Crystal record: TlCdAsCl6 (P312)

TlCdAsCl6 was built from TlCdSbCl6 (P312) by replacing Sb by As.

r2SCAN: meta-GGA DFT (our DFT code), gave the structure
G0W0@PBEsol: many-body GW (VASP), at the r2SCAN geometry
PBEsol: plane-wave DFT (our DFT code), relaxed for itself

Computing times, on virtual CPUs of a shared AMD EPYC server
Method | k-points | One run
r2SCAN (our DFT code) | 4×4×4 | 47 s on 1 CPU
PBEsol (our DFT code) | 4×4×4 | 23 s on 1 CPU
GLLB-SC (GPAW) | 4×4×4 | not given
MGGAC (VASP) | 4×4×4 | not given
HSE06 (our DFT code) | 3×3×2 | 54 s on 1 CPU
DD-PBE0 (our DFT code) | 3×3×2 | 62 s on 1 CPU
G0W0@PBEsol (VASP) | 3×3×2 | not given
One run is the wall time to compute the 9-atom cell from scratch, at fixed geometry with those k-points, plus any analysis of its bands, orbitals and charges, which differs between methods. One run of DD-PBE0 (our DFT code) leaves out the run for its permittivity.

The G0W0@PBEsol gap is rough, as its basis and k-mesh aren't fully converged. Spin-orbit coupling is left out of the properties listed below, though the crystal holds Tl.

The crystal is trigonal (P312). Its primitive cell in JSON:
{"lattice_angstrom": [[6.6732, 0.0, 0.0], [-3.3366, 5.7792, 0.0], [0.0, 0.0, 7.0344]], "species": ["Cl", "Cl", "Cl", "Cl", "Cl", "Cl", "Cd", "As", "Tl"], "fractional": [[0.986, 0.3611, 0.2917], [0.6389, 0.6248, 0.2917], [0.3752, 0.014, 0.2917], [0.6389, 0.014, 0.7083], [0.3752, 0.3611, 0.7083], [0.986, 0.6248, 0.7083], [0.3333, 0.6667, 0.5], [0.6667, 0.3333, 0.5], [0.0, 0.0, 0.0]]}

At 0 K, r2SCAN finds no imaginary vibration at the zone centre.

Band gap (eV): r2SCAN gives 3.21, G0W0@PBEsol gives 4.40, PBEsol gives 2.86
Formation energy (eV/atom): r2SCAN gives −1.053, PBEsol gives −0.926
Volume per atom (Å³): r2SCAN gives 30.14, PBEsol gives 29.19
Bulk modulus (GPa): PBEsol gives 19
Harmonic-mean electron mass (m_e): r2SCAN gives 1.459, PBEsol gives 1.483
Harmonic-mean hole mass (m_e): r2SCAN gives 1.32, PBEsol gives 1.36

In r2SCAN the gap is indirect; the valence edge is mainly Cl p; the conduction edge is mainly As p and Cl p.